Relaxed structures: BaF2

One point defect at a time was put into BaF2: F vacancy; Ba vacancy; Li interstitial. The perfect cell has 24 atoms. Its lattice was held, and the atoms relaxed.

A neutral F vacancy in BaF2 (Fm-3m), 24-atom cell, spin-polarized, relaxed in PBEsol (VASP):
{"group": "F-43m", "cell": {"a": 12.356}, "sites": [["Ba", "16e", 0.1252, 0.1252, 0.6252], ["Ba", "16e", 0.1261, 0.1261, 0.1261], ["F", "4b", 0, 0, 0.5], ["F", "4c", 0.25, 0.25, 0.25], ["F", "4d", 0.25, 0.25, 0.75], ["F", "24f", 0, 0, 0.2494], ["F", "24g", 0.0005, 0.25, 0.25]]}

A neutral Ba vacancy in BaF2 (Fm-3m), 24-atom cell, spin-polarized, relaxed in PBEsol (VASP):
{"group": "Fm-3m", "cell": {"a": 12.356}, "sites": [["Ba", "4b", 0, 0, 0.5], ["Ba", "24d", 0, 0.25, 0.25], ["F", "32f", 0.1227, 0.1227, 0.3773], ["F", "32f", 0.1387, 0.1387, 0.1387]]}

A neutral Li interstitial in BaF2 (Fm-3m), 24-atom cell, spin-polarized, relaxed in PBEsol (VASP):
{"group": "I4mm", "cell": {"a": 8.737, "c": 12.356}, "sites": [["Ba", "2a", 0, 0, 0.0014], ["Ba", "2a", 0, 0, 0.5401], ["Ba", "4b", 0, 0.5, 0.0061], ["Ba", "8c", 0.2425, 0.2425, 0.7564], ["F", "8d", 0, 0.2195, 0.3753], ["F", "8d", 0, 0.2454, 0.1343], ["F", "8d", 0, 0.2635, 0.8861], ["F", "8d", 0, 0.2673, 0.6284], ["Li", "2a", 0, 0, 0.3207]]}
